Relaxed structures: HfZr2TiO8

Biaxial strain was applied to HfZr2TiO8 in the (001) plane. Positive strain is tensile. Indices refer to the conventional cell of the ordered crystal (C222). On the tetragonal axes of the simpler crystal in which Ti and Hf aren't told apart, (001) is of the type {110}. The atoms and the rest of the lattice relaxed, so that the only stress is the imposed one.

HfZr2TiO8 (C222), +1.2% biaxial strain in the (001) plane, relaxed in PBEsol (VASP):
{"group": "C222", "cell": {"a": 5.623, "b": 10.512, "c": 5.48}, "sites": [["Hf", "2a", 0, 0, 0], ["O", "4g", 0, 0.1982, 0], ["O", "4h", 0, 0.3069, 0.5], ["O", "8l", 0.2435, 0.4572, 0.7423], ["Ti", "2c", 0, 0.5, 0.5], ["Zr", "4k", 0.25, 0.25, 0.7454]]}

HfZr2TiO8 (C222), +2.4% biaxial strain in the (001) plane, relaxed in PBEsol (VASP):
{"group": "C222", "cell": {"a": 5.69, "b": 10.636, "c": 5.398}, "sites": [["Hf", "2a", 0, 0, 0], ["O", "4g", 0, 0.1967, 0], ["O", "4h", 0, 0.3077, 0.5], ["O", "8l", 0.2431, 0.4558, 0.7425], ["Ti", "2c", 0, 0.5, 0.5], ["Zr", "4k", 0.25, 0.25, 0.7455]]}

HfZr2TiO8 (C222), +3.6% biaxial strain in the (001) plane, relaxed in PBEsol (VASP):
{"group": "C222", "cell": {"a": 5.757, "b": 10.761, "c": 5.315}, "sites": [["Hf", "2a", 0, 0, 0], ["O", "4g", 0, 0.1951, 0], ["O", "4h", 0, 0.3084, 0.5], ["O", "8l", 0.2427, 0.4545, 0.7427], ["Ti", "2c", 0, 0.5, 0.5], ["Zr", "4k", 0.25, 0.25, 0.7456]]}

HfZr2TiO8 (C222), +3.6% biaxial strain in the (001) plane, other dimensions held, relaxed in PBEsol (VASP):
{"group": "C222", "cell": {"a": 5.757, "b": 10.761, "c": 5.563}, "sites": [["Hf", "2a", 0, 0, 0], ["O", "4g", 0, 0.196, 0], ["O", "4h", 0, 0.3077, 0.5], ["O", "8l", 0.2436, 0.4549, 0.7425], ["Ti", "2c", 0, 0.5, 0.5], ["Zr", "4k", 0.25, 0.25, 0.7455]]}
